Computed properties of Cd4STe3 (Pmn21)

The starting structure is a calculated one from the Alexandria database (agm006062447).

How was it computed?
Our DFT code relaxed the cell in r2SCAN, with our DFT code's soft PAW datasets, plane waves to 500 eV, Gaussian smearing of 0.02 eV. A copy was also relaxed with PBEsol (our DFT code) and the machine-learned potential PET-OMat-S.

Computing times, on virtual CPUs of a shared AMD EPYC server
Method | k-points | One run
r2SCAN (our DFT code) | 3×3×3 | 76 s on 2 CPUs
r2SCAN (VASP) | 3×3×3 | not given
PBEsol (our DFT code) | 3×3×3 | 90 s on 1 CPU
rSCAN (VASP) | 3×3×3 | not given
HSE06 (VASP) | 2×2×2 | not given
PET-OMat-S | n/a | under 1 s on 1 CPU
One run is the wall time to compute the 16-atom cell from scratch, at fixed geometry with those k-points, plus any analysis of its bands, orbitals and charges, which differs between methods. Semilocal runs correct the energies, forces and stresses of HSE06 (VASP) for a coarse k-mesh, and a single run's time leaves them out.

The formation energy's elemental references include the S8 molecule.

Where are the atoms?
The crystal is orthorhombic (Pmn21). Its primitive cell in POSCAR format:
Cd4STe3
1.0
9.0247 0 0
0 -7.8063 0
0 0 -7.3872
S Cd Te
2 8 6
Direct
0 0.8287 0.1163
0.5 0.1713 0.6163
0 0.1377 0.0002
0.5 0.8623 0.5002
0 0.8265 0.463
0.5 0.1735 0.963
0.2339 0.6757 0.0018
0.2661 0.3243 0.5018
0.7661 0.6757 0.0018
0.7339 0.3243 0.5018
0 0.1592 0.6164
0.5 0.8408 0.1164
0.2481 0.33 0.1179
0.2519 0.67 0.6179
0.7519 0.33 0.1179
0.7481 0.67 0.6179

Cd has 1 S at 2.56 to 2.57 and 3 Te at 2.82 to 2.85 Å.

What is known of its stability?
At 0 K, PBEsol finds no imaginary vibration at the zone centre.

What does the calculation predict?
Property | r2SCAN | PBEsol | PET-OMat-S
Formation energy (eV/atom) | −0.617 | −0.433 | −0.496
Bulk modulus (GPa) | n/a | 45 | 38
Shear modulus (GPa) | n/a | 14 | 14